Computed properties of HoIr2Sn2 (I4/mmm)

HoIr2Sn2 was derived from HoRu2Sn2 (I4/mmm; itself made from HoRu2Ge2 by substitution) by replacing Ru by Fe, then replacing Fe by Ir.

Structure relaxed by PBEsol in the program VASP. Also run on that structure: PBEsol+U (our DFT code; an effective U of 6 eV on Ho f (orthogonalised atomic orbitals)). Relaxed separately: the machine-learned potential MACE-MPA-0.

Computing times, on virtual CPUs of a shared Intel Xeon (Granite Rapids) server
Method | k-points | One run
PBEsol (VASP) | 10×10×10 | not given
PBEsol+U (our DFT code) | 10×10×10 | 2.4 min on 2 CPUs
MACE-MPA-0 | n/a | under 1 s on 1 CPU
One run is the wall time to compute the 5-atom cell from scratch, at fixed geometry with those k-points, plus any analysis of its bands, orbitals and charges, which differs between methods.

A machine-learned potential finds that this structure, once disturbed, distorts and gains at least 98 meV per atom. The density of states is a broadened average over interpolated bands, and can be 20% or more from the value at the Fermi level itself. PBEsol: Without U the 4f levels lie too near the Fermi level. PBEsol+U: An open 4f shell can settle in one of several states, which need not be the lowest. The spins were started parallel, and another order may lie lower.

The crystal is tetragonal (I4/mmm). Its primitive cell in extended XYZ format, in Å:
5
Lattice="-4.3083 0 0 0 4.3083 0 2.1541 -2.1541 -5.6312" pbc="T T T"
Ir 0 2.154 -2.816
Ir -2.154 0 -2.816
Sn 0 0 -4.248
Sn -2.154 2.154 -1.384
Ho 0 0 0

Property | Method and value
Formation energy (eV/atom) | MACE-MPA-0 gives −0.394
Spin moment per atom (μB) | PBEsol gives 0.70, PBEsol+U gives 0.76
Volume per atom (Å³) | PBEsol gives 20.90, MACE-MPA-0 gives 21.20
Bulk modulus (GPa) | MACE-MPA-0 gives 133
Density of states at E_F (states/eV per atom) | PBEsol gives 1.44, PBEsol+U gives 1.03

It has no band gap in PBEsol, and the states at the Fermi level are mainly Ho f.

At 0 K, MACE-MPA-0 finds it unstable, with imaginary vibration in a supercell of 40 atoms (down to 41i cm⁻¹).